Relaxed structures: WTaSe2Te2

In WTaSe2Te2, every W atom was replaced by Ti, Zr or Nb. Each began in the structure of WTaSe2Te2, and the atoms and the lattice relaxed within its symmetry.

TiTaSe2Te2 (P-6m2), relaxed in rev-vdW-DF2 (VASP):
{"group": "P-6m2", "cell": {"a": 3.537, "c": 13.531}, "sites": [["Se", "2h", "1/3", "2/3", 0.1221], ["Ta", "1a", 0, 0, 0], ["Te", "2g", 0, 0, 0.3623], ["Ti", "1d", "1/3", "2/3", 0.5]]}

NbTaSe2Te2 (P-6m2), relaxed in rev-vdW-DF2 (VASP):
{"group": "P-6m2", "cell": {"a": 3.528, "c": 13.525}, "sites": [["Nb", "1d", "1/3", "2/3", 0.5], ["Se", "2h", "1/3", "2/3", 0.1223], ["Ta", "1a", 0, 0, 0], ["Te", "2g", 0, 0, 0.3586]]}

ZrTaSe2Te2 (P-6m2), held on the lattice of WTaSe2Te2, relaxed in rev-vdW-DF2 (VASP):
{"group": "P-6m2", "cell": {"a": 3.487, "c": 13.479}, "sites": [["Se", "2h", "1/3", "2/3", 0.123], ["Ta", "1a", 0, 0, 0], ["Te", "2g", 0, 0, 0.3459], ["Zr", "1d", "1/3", "2/3", 0.5]]}
